Relaxed structures: InAlN2

One point defect at a time was put into InAlN2: N-on-Al antisite; N interstitial. The perfect cell has 36 atoms. Its lattice was held, and the atoms relaxed.

A neutral N-on-Al antisite in InAlN2 (P3m1), 36-atom cell, relaxed in PBEsol (Quantum ESPRESSO):
{"group": "R3m", "cell": {"a": 9.921, "c": 16.362}, "sites": [["Al", "3a", 0, 0, 0.001], ["Al", "3a", 0, 0, 0.3345], ["Al", "18c", 0.0002, 0.3293, 0.3328], ["In", "9b", 0.2154, 0.4307, 0.5033], ["In", "9b", 0.2208, 0.1104, 0.1701], ["In", "9b", 0.2222, 0.4444, 0.1694], ["N", "3a", 0, 0, 0.1151], ["N", "3a", 0, 0, 0.449], ["N", "3a", 0, 0, 0.6889], ["N", "3a", 0, 0, 0.761], ["N", "9b", 0.2033, 0.4066, 0.2953], ["N", "9b", 0.2197, 0.1098, 0.9667], ["N", "9b", 0.2219, 0.4437, 0.9687], ["N", "18c", 0.0009, 0.3369, 0.4472]]}
